Relaxed structures: Y5Ir3

In Y5Ir3, one Ir atom in 12 was replaced by Ni or Au. All runs used one cell of 32 atoms, in which the atoms and the lattice relaxed.

Ni substituting for Ir in Y5Ir3 (P63/mcm), 1 in 12, relaxed in r2SCAN:
{"group": "Amm2", "cell": {"a": 12.511, "b": 14.418, "c": 8.281}, "sites": [["Ir", "2a", 0, 0, 0.6121], ["Ir", "4c", 0.2484, 0, 0.3897], ["Ir", "4d", 0, 0.1942, 0.1942], ["Ir", "4e", 0.5, 0.1943, 0.1949], ["Ir", "8f", 0.2546, 0.1936, 0.8051], ["Ni", "2b", 0.5, 0, 0.6065], ["Y", "2a", 0, 0, 0.2626], ["Y", "2b", 0.5, 0, 0.2628], ["Y", "4c", 0.2442, 0, 0.7381], ["Y", "4d", 0, 0.1308, 0.8687], ["Y", "4e", 0.5, 0.1319, 0.8703], ["Y", "8f", 0.1254, 0.1681, 0.5001], ["Y", "8f", 0.2509, 0.1306, 0.131], ["Y", "8f", 0.3752, 0.1661, 0.4999]]}

Ni substituting for Ir in Y5Ir3 (P63/mcm), 1 in 12, relaxed in PBEsol:
{"group": "Amm2", "cell": {"a": 12.284, "b": 14.269, "c": 8.217}, "sites": [["Ir", "2a", 0, 0, 0.6094], ["Ir", "4c", 0.2478, 0, 0.3918], ["Ir", "4d", 0, 0.1953, 0.1951], ["Ir", "4e", 0.5, 0.1954, 0.196], ["Ir", "8f", 0.2547, 0.1947, 0.8042], ["Ni", "2b", 0.5, 0, 0.6051], ["Y", "2a", 0, 0, 0.2595], ["Y", "2b", 0.5, 0, 0.2599], ["Y", "4c", 0.2448, 0, 0.7409], ["Y", "4d", 0, 0.1295, 0.87], ["Y", "4e", 0.5, 0.1306, 0.8716], ["Y", "8f", 0.1254, 0.168, 0.5001], ["Y", "8f", 0.2508, 0.1294, 0.1297], ["Y", "8f", 0.3752, 0.1658, 0.4998]]}

Ni substituting for Ir in Y5Ir3 (P63/mcm), 1 in 12, relaxed in HSE06:
{"group": "Amm2", "cell": {"a": 12.512, "b": 14.422, "c": 8.269}, "sites": [["Ir", "2a", 0, 0, 0.6112], ["Ir", "4c", 0.2422, 0, 0.3908], ["Ir", "4d", 0, 0.1948, 0.1942], ["Ir", "4e", 0.5, 0.195, 0.1963], ["Ir", "8f", 0.2578, 0.194, 0.8044], ["Ni", "2b", 0.5, 0, 0.6048], ["Y", "2a", 0, 0, 0.2637], ["Y", "2b", 0.5, 0, 0.2613], ["Y", "4c", 0.2423, 0, 0.7377], ["Y", "4d", 0, 0.1305, 0.8681], ["Y", "4e", 0.5, 0.1329, 0.8718], ["Y", "8f", 0.1254, 0.1693, 0.501], ["Y", "8f", 0.2514, 0.1306, 0.1311], ["Y", "8f", 0.3749, 0.165, 0.4988]]}

Au substituting for Ir in Y5Ir3 (P63/mcm), 1 in 12, relaxed in r2SCAN:
{"group": "Amm2", "cell": {"a": 12.5, "b": 14.546, "c": 8.296}, "sites": [["Au", "2b", 0.5, 0, 0.6101], ["Ir", "2a", 0, 0, 0.6137], ["Ir", "4c", 0.245, 0, 0.3891], ["Ir", "4d", 0, 0.1942, 0.1943], ["Ir", "4e", 0.5, 0.1944, 0.1966], ["Ir", "8f", 0.2546, 0.1933, 0.8052], ["Y", "2a", 0, 0, 0.2648], ["Y", "2b", 0.5, 0, 0.2525], ["Y", "4c", 0.2419, 0, 0.7372], ["Y", "4d", 0, 0.1311, 0.8689], ["Y", "4e", 0.5, 0.1356, 0.8748], ["Y", "8f", 0.1249, 0.1683, 0.5005], ["Y", "8f", 0.2489, 0.1305, 0.1312], ["Y", "8f", 0.3734, 0.1687, 0.4974]]}

Au substituting for Ir in Y5Ir3 (P63/mcm), 1 in 12, relaxed in PBEsol:
{"group": "Amm2", "cell": {"a": 12.268, "b": 14.39, "c": 8.232}, "sites": [["Au", "2b", 0.5, 0, 0.6074], ["Ir", "2a", 0, 0, 0.6106], ["Ir", "4c", 0.2461, 0, 0.3917], ["Ir", "4d", 0, 0.1954, 0.1955], ["Ir", "4e", 0.5, 0.1957, 0.1974], ["Ir", "8f", 0.254, 0.1945, 0.804], ["Y", "2a", 0, 0, 0.2611], ["Y", "2b", 0.5, 0, 0.2492], ["Y", "4c", 0.2431, 0, 0.7408], ["Y", "4d", 0, 0.1296, 0.8705], ["Y", "4e", 0.5, 0.1335, 0.8763], ["Y", "8f", 0.1249, 0.1679, 0.5005], ["Y", "8f", 0.2487, 0.1289, 0.1298], ["Y", "8f", 0.3735, 0.169, 0.4975]]}

Au substituting for Ir in Y5Ir3 (P63/mcm), 1 in 12, relaxed in HSE06:
{"group": "Amm2", "cell": {"a": 12.484, "b": 14.589, "c": 8.275}, "sites": [["Au", "2b", 0.5, 0, 0.61], ["Ir", "2a", 0, 0, 0.613], ["Ir", "4c", 0.2409, 0, 0.3901], ["Ir", "4d", 0, 0.1948, 0.1947], ["Ir", "4e", 0.5, 0.1945, 0.197], ["Ir", "8f", 0.2563, 0.1937, 0.8047], ["Y", "2a", 0, 0, 0.266], ["Y", "2b", 0.5, 0, 0.2526], ["Y", "4c", 0.2407, 0, 0.7362], ["Y", "4d", 0, 0.131, 0.8686], ["Y", "4e", 0.5, 0.1365, 0.8748], ["Y", "8f", 0.1249, 0.169, 0.5011], ["Y", "8f", 0.2493, 0.1306, 0.1313], ["Y", "8f", 0.3735, 0.1682, 0.4967]]}
